Relaxed structures: In6AlP7

One point defect at a time was put into In6AlP7: P vacancy (site 3 of 4); In vacancy (site 2 of 3). The perfect cell has 28 atoms. Its lattice was held, and the atoms relaxed.

A neutral P vacancy (site 3 of 4) in In6AlP7 (I-4m2), 28-atom cell, relaxed in LDA (VASP):
27
Lattice="-4.087 4.087 0 -4.087 -4.087 0 2.0435 2.0435 20.1808" pbc="T T T"
Al -6.133 -1.67 0.524
P -2.048 0.192 1.383
In -4.34 -0.274 2.503
In -3.847 3.813 2.507
P -4.036 -2.296 4.038
P -4.143 1.788 4.038
In -2.047 1.826 5.491
In -6.133 1.935 5.588
P -6.133 -0.171 7.015
P -2.046 -0.126 7.093
In -4.117 -0.094 8.548
In -4.061 3.995 8.548
P -4.094 1.964 10.059
P 0.003 1.963 10.062
In -2.047 2.02 11.549
In -6.131 2.032 11.557
P -2.048 -0.003 13.072
P -2.041 4.08 13.062
In -4.091 0.049 14.566
In 0.002 0.06 14.551
P -4.089 2.12 16.069
P -0.002 2.102 16.078
In -2.039 -1.899 17.565
In -2.053 2.187 17.565
P -2.142 0.144 19.121
P -1.95 4.232 19.121
Al -0.003 0.645 19.927

A neutral In vacancy (site 2 of 3) in In6AlP7 (I-4m2), 28-atom cell, relaxed in LDA (VASP):
27
Lattice="-4.087 4.087 0 -4.087 -4.087 0 2.0435 2.0435 20.1808" pbc="T T T"
Al -2.044 -2.044 0.119
Al -2.044 2.044 0.138
P -6.131 0.016 1.404
P -2.043 -0.016 1.404
In -4.087 0 2.962
In 0 0 2.963
P -4.256 -2.043 4.454
P -3.918 2.043 4.454
In -2.044 -2.044 5.691
P -6.13 -0.195 6.891
P -2.044 0.195 6.891
In -4.087 0 8.388
In 0 0 8.387
P -4.062 -2.044 9.933
P -4.112 2.044 9.933
In -2.044 2.044 11.41
In -2.043 -2.043 11.458
P -2.044 0.012 12.954
P -2.043 4.075 12.954
In -4.087 0 14.465
In 0 0 14.462
P -4.089 2.045 15.978
P 0.002 2.042 15.978
In -2.044 -2.044 17.492
In -2.043 2.044 17.488
P -2.048 0.001 19.014
P -2.039 4.086 19.014
